VCo4Al5 (P4/mmm)

The starting structure is a calculated one from the Alexandria database (agm003650511).

r2SCAN: meta-GGA DFT (our DFT code), gave the structure
HSE06: hybrid DFT (our DFT code), at the r2SCAN geometry
PBEsol: plane-wave DFT (our DFT code), relaxed for itself
SevenNet-0: machine-learned potential, relaxed for itself

Computing times, on virtual CPUs of a shared AMD EPYC server
Method | k-points | One run
r2SCAN (our DFT code) | 11×11×2 | 38 s on 1 CPU
r2SCAN (VASP) | 11×11×2 | not given
PBEsol (our DFT code) | 11×11×2 | 20 s on 1 CPU
SCAN+rVV10 (VASP) | 11×11×2 | not given
r2SCAN+rVV10 (our DFT code) | 11×11×2 | 23 s on 1 CPU
HSE06 (our DFT code) | 10×10×2 | 50 s on 4 CPUs
SevenNet-0 | n/a | under 1 s on 1 CPU
One run is the wall time to compute the 10-atom cell from scratch, at fixed geometry with those k-points, plus any analysis of its bands, orbitals and charges, which differs between methods.

The properties listed below are for a state with no moment on Co. HSE06 tends to make a metal's bands too wide and its moments too large, so a GGA is often nearer to measurement. The density of states is a broadened average over interpolated bands, and can be 20% or more from the value at the Fermi level itself.

The crystal is tetragonal (P4/mmm). Its primitive cell in extended XYZ format, in Å:
10
Lattice="2.8019 0 0 0 2.8019 0 0 0 15.064" pbc="T T T"
Al 1.401 1.401 7.532
Al 1.401 1.401 1.838
Al 1.401 1.401 13.226
Al 1.401 1.401 4.683
Al 1.401 1.401 10.381
V 0 0 0
Co 0 0 3.264
Co 0 0 11.8
Co 0 0 6.113
Co 0 0 8.951

Property | r2SCAN | HSE06 | PBEsol | SevenNet-0
Formation energy (eV/atom) | −0.482 | n/a | −0.527 | −0.555
Volume per atom (Å³) | 11.83 | n/a | 11.79 | 12.26
Bulk modulus (GPa) | n/a | n/a | 182 | 175
Density of states at E_F (states/eV per atom) | 0.41 | 0.26 | 0.48 | n/a
Shear modulus (GPa) | n/a | n/a | 115 | 62
Debye temperature from elasticity (K) | n/a | n/a | 638 | 477
Highest phonon at Γ (cm⁻¹) | n/a | n/a | 417 | 349

It has no band gap in r2SCAN, and the states at the Fermi level are mainly Co d and V d. It has none in HSE06 either.

At 0 K, PBEsol finds no imaginary vibration at the zone centre, though SevenNet-0 finds it unstable, with imaginary vibration in a supercell of 40 atoms (down to 116i cm⁻¹).